Relaxed structures: Ga2AlAs3

In Ga2AlAs3, one As atom in 12 (next to 3 Al and 1 Ga) was replaced by Si, S or Te. All runs used one cell of 24 atoms, in which the atoms and the lattice relaxed.

Si substituting for As (next to 3 Al and 1 Ga) in Ga2AlAs3 (P21), 1 in 12, relaxed in r2SCAN (VASP):
24
Lattice="3.9831 -0.0003 6.6202 3.9828 0.0032 -6.62 -1.9876 10.3711 -0.0028" pbc="T T T"
As 1.995 9.226 -5.784
Ga 1.993 2.373 -3.319
Al 3.946 5.742 -3.321
Ga 1.992 9.217 -3.314
As 3.967 1.147 -2.476
Si 1.992 4.59 -2.453
As -0.005 8.061 -2.478
As 3.99 8.06 -2.476
Ga 0.01 1.156 -0.005
Ga 3.979 1.157 -0.007
Al 1.996 4.611 -0.035
Al 5.978 4.621 -0.005
Ga 0.003 8.062 -0.011
Ga 3.988 8.065 -0.01
As 5.976 2.302 0.829
As 0.01 5.767 0.843
As 3.979 5.769 0.844
As 1.994 9.223 0.833
As 1.994 2.311 0.862
Ga 1.991 2.293 3.325
Al 4.02 5.744 3.301
Ga 1.99 9.226 3.3
As 4.003 1.151 4.146
As 1.993 4.613 4.148

Si substituting for As (next to 3 Al and 1 Ga) in Ga2AlAs3 (P21), 1 in 12, relaxed in PBEsol (GPAW):
24
Lattice="3.9926 -0.0008 6.6383 3.9925 0.0029 -6.6381 -1.9935 10.4042 -0.0029" pbc="T T T"
As 1.998 9.254 -5.801
Ga 2 2.387 -3.332
Al 3.952 5.757 -3.328
Ga 1.999 9.245 -3.323
As 3.973 1.15 -2.485
Si 1.995 4.615 -2.453
As -0.008 8.082 -2.488
As 4.001 8.079 -2.485
Ga 0.013 1.158 -0.008
Ga 3.985 1.16 -0.01
Al 2 4.624 -0.034
Al 5.991 4.635 -0.004
Ga 0.001 8.082 -0.014
Ga 3.997 8.084 -0.012
As 5.991 2.312 0.827
As 0.011 5.78 0.849
As 1.997 9.252 0.832
As 1.998 2.324 0.868
As 3.986 5.782 0.851
Ga 1.996 2.306 3.34
Al 4.031 5.759 3.313
Ga 1.994 9.258 3.306
As 4.016 1.156 4.156
As 1.996 4.635 4.161

S substituting for As (next to 3 Al and 1 Ga) in Ga2AlAs3 (P21), 1 in 12, relaxed in r2SCAN (VASP):
24
Lattice="4.0482 0.0033 6.5418 4.0488 0.001 -6.5421 -2.0185 10.3136 0.0019" pbc="T T T"
As 2.023 9.169 -5.724
Ga 2.02 2.193 -3.271
Al 4.055 5.721 -3.252
Ga 2.018 9.183 -3.269
As 4.029 8.028 -2.453
As 4.073 1.185 -2.439
S 2.028 4.641 -2.432
As 0.028 8.013 -2.441
Ga 4.06 1.149 0.022
Ga -0.009 1.157 0.012
Al 2.028 4.609 -0.012
Al 6.077 4.591 -0.002
Ga 0.003 8.045 0.02
Ga 4.05 8.047 0.008
As 2.026 2.3 0.761
As 6.073 2.303 0.83
As -0.004 5.71 0.824
As 4.06 5.714 0.818
As 2.03 9.159 0.834
Ga 2.03 2.287 3.229
Al 4.051 5.716 3.284
Ga 2.037 9.138 3.291
As 4.028 1.161 4.095
As 2.03 4.587 4.095

S substituting for As (next to 3 Al and 1 Ga) in Ga2AlAs3 (P21), 1 in 12, relaxed in PBEsol (GPAW):
24
Lattice="4.0645 -0.0005 6.5519 4.0652 0.0046 -6.5522 -2.027 10.3439 -0.0039" pbc="T T T"
As 2.031 9.197 -5.741
Ga 2.027 2.222 -3.258
Al 4.068 5.733 -3.259
Ga 2.023 9.217 -3.278
As 4.041 8.05 -2.466
As 4.093 1.197 -2.44
S 2.035 4.646 -2.448
As 0.032 8.032 -2.448
Ga -0.017 1.161 0.014
Ga 4.082 1.155 0.03
Al 2.036 4.622 -0.02
Al 6.102 4.607 -0.008
Ga 0.006 8.066 0.021
Ga 4.066 8.066 0.003
As 2.031 2.307 0.751
As 6.098 2.319 0.839
As -0.003 5.723 0.819
As 4.076 5.727 0.811
As 2.041 9.185 0.832
Ga 2.037 2.298 3.224
Al 4.07 5.725 3.284
Ga 2.048 9.154 3.298
As 4.037 1.161 4.098
As 2.04 4.603 4.095

Te substituting for As (next to 3 Al and 1 Ga) in Ga2AlAs3 (P21), 1 in 12, relaxed in r2SCAN (VASP):
24
Lattice="4.0954 -0.0036 6.6187 4.096 0.0022 -6.6191 -2.0496 10.4045 -0.0045" pbc="T T T"
As 2.044 9.238 -5.793
Ga 2.052 2.04 -3.412
Al 4.25 5.88 -3.351
Ga 2.054 9.231 -3.321
As 4.123 1.14 -2.483
Te 2.046 4.623 -2.477
As 4.102 8.139 -2.475
As -0.011 8.158 -2.477
Ga 0.005 1.147 0.004
Ga 4.089 1.145 -0.002
Al 6.144 4.629 0.027
Ga -0.002 8.138 0.001
Ga 4.09 8.134 0.001
Al 2.048 4.624 0.204
As 2.049 2.274 0.829
As 6.142 2.286 0.77
As -0.01 5.791 0.826
As 4.107 5.79 0.828
As 2.046 9.238 0.831
Ga 2.046 2.274 3.299
Al 3.94 5.888 3.271
Ga 2.038 9.258 3.307
As 4.071 1.157 4.144
As 2.048 4.616 4.162

Te substituting for As (next to 3 Al and 1 Ga) in Ga2AlAs3 (P21), 1 in 12, relaxed in PBEsol (GPAW):
24
Lattice="4.1086 -0.0047 6.6234 4.1088 0.003 -6.6235 -2.0564 10.4368 -0.006" pbc="T T T"
As 2.051 9.265 -5.803
Ga 2.057 2.062 -3.409
Al 4.261 5.894 -3.351
Ga 2.059 9.26 -3.326
As 4.137 1.145 -2.487
Te 2.05 4.637 -2.482
As -0.009 8.184 -2.48
As 4.111 8.163 -2.478
Ga 4.104 1.149 -0.001
Ga 0.006 1.152 0.007
Al 6.163 4.644 0.031
Ga 0.001 8.16 0.003
Ga 4.104 8.156 0.004
Al 2.054 4.642 0.206
As 2.057 2.283 0.821
As 6.163 2.297 0.766
As -0.013 5.807 0.823
As 4.122 5.806 0.826
As 2.054 9.265 0.829
Ga 2.052 2.284 3.296
Al 3.951 5.904 3.276
Ga 2.044 9.282 3.31
As 4.082 1.161 4.146
As 2.053 4.626 4.166
